Relaxed structures: GeSiN2O

One point defect at a time was put into GeSiN2O: N vacancy (next to 2 Ge and 1 Si); Ge vacancy. The perfect cell has 30 atoms. Its lattice was held, and the atoms relaxed.

A neutral N vacancy (next to 2 Ge and 1 Si) in GeSiN2O (Cm), 30-atom cell, spin-polarized, relaxed in PBEsol (VASP):
29
Lattice="-2.8403 -4.5556 -5.0063 -2.8403 4.5556 -5.0063 5.6149 0 -4.9693" pbc="T T T"
O 1.018 -0.009 -11.529
Si 0.878 1.589 -11.184
Si 0.828 -1.584 -11.12
N 0.827 1.807 -9.47
N 0.738 -1.829 -9.417
O -1.502 0.013 -8.871
Ge -0.865 1.669 -8.731
Ge 1.93 -2.929 -8.571
Ge -0.872 -1.609 -8.585
Ge 1.963 2.943 -8.611
N -3.447 2.477 -6.98
N -3.486 -2.475 -6.867
N -0.63 2.058 -6.896
N 2.142 -2.493 -6.784
N -0.656 -2.102 -6.806
N 2.173 2.447 -6.846
O 1.069 -0.055 -6.264
Si -1.998 -3.003 -6.152
Si -1.958 2.957 -6.212
Si 0.857 1.576 -6.118
Si 0.82 -1.647 -5.995
N -2.076 -2.744 -4.456
N -2.047 2.764 -4.497
N 0.753 1.864 -4.421
Ge -0.816 -1.556 -3.79
O 4.117 0.001 -3.813
O -1.597 0.056 -3.836
Ge -0.878 1.655 -3.632
O 1.068 -0.01 -1.58

A neutral Ge vacancy in GeSiN2O (Cm), 30-atom cell, spin-polarized, relaxed in PBEsol (VASP):
29
Lattice="-2.8403 -4.5556 -5.0063 -2.8403 4.5556 -5.0063 5.6149 0 -4.9693" pbc="T T T"
O 1.005 -0.023 -11.516
Si 0.832 1.575 -11.176
Si 0.783 -1.609 -11.135
N 0.749 1.809 -9.466
N 0.637 -1.861 -9.415
O -1.578 -0.018 -8.919
Ge -0.891 1.589 -8.664
Ge 1.922 -2.921 -8.635
Ge -0.992 -1.643 -8.592
Ge 1.984 2.872 -8.623
N 2.143 -2.505 -6.859
N -0.68 -2.09 -6.852
N -0.689 2.021 -6.894
N -3.486 2.511 -6.896
N 2.108 2.466 -6.838
N -3.493 -2.53 -6.639
O 1.05 -0.027 -6.536
Si 0.843 -1.606 -6.156
Si 0.798 1.538 -6.154
Si -1.96 2.928 -6.162
Si -1.959 -3.004 -6.126
N 0.765 -1.846 -4.465
N -2.064 -2.566 -4.444
N 0.687 1.777 -4.442
N -1.981 2.736 -4.445
O 4.25 -0.028 -3.914
O -1.16 0.292 -3.866
Ge -0.824 -1.424 -3.636
O 1.171 -0.033 -1.383
